Relaxed structures: Li8HfO6

Biaxial strain was applied to Li8HfO6 in the (0001) plane. Positive strain is tensile. The atoms and the rest of the lattice relaxed, so that the only stress is the imposed one.

Li8HfO6 (R-3), -0.8% biaxial strain in the (0001) plane, relaxed in PBEsol (Quantum ESPRESSO):
{"group": "R-3", "cell": {"a": 5.399, "c": 15.425}, "sites": [["Hf", "3a", 0, 0, 0], ["Li", "6c", 0, 0, 0.3431], ["Li", "18f", 0.0173, 0.3729, 0.8784], ["O", "18f", 0.0101, 0.3166, 0.081]]}

Li8HfO6 (R-3), +0.8% biaxial strain in the (0001) plane, relaxed in PBEsol (Quantum ESPRESSO):
{"group": "R-3", "cell": {"a": 5.486, "c": 15.281}, "sites": [["Hf", "3a", 0, 0, 0], ["Li", "6c", 0, 0, 0.345], ["Li", "18f", 0.0195, 0.6433, 0.8786], ["O", "18f", 0.0117, 0.6964, 0.0811]]}

Li8HfO6 (R-3), +1.6% biaxial strain in the (0001) plane, relaxed in PBEsol (Quantum ESPRESSO):
{"group": "R-3", "cell": {"a": 5.53, "c": 15.209}, "sites": [["Hf", "3a", 0, 0, 0], ["Li", "6c", 0, 0, 0.3461], ["Li", "18f", 0.0206, 0.6428, 0.8787], ["O", "18f", 0.0125, 0.6979, 0.0812]]}

Li8HfO6 (R-3), +1.6% biaxial strain in the (0001) plane, other dimensions held, relaxed in PBEsol (Quantum ESPRESSO):
{"group": "R-3", "cell": {"a": 5.53, "c": 15.351}, "sites": [["Hf", "3a", 0, 0, 0], ["Li", "6c", 0, 0, 0.3463], ["Li", "18f", 0.0205, 0.6431, 0.8788], ["O", "18f", 0.0126, 0.6984, 0.081]]}
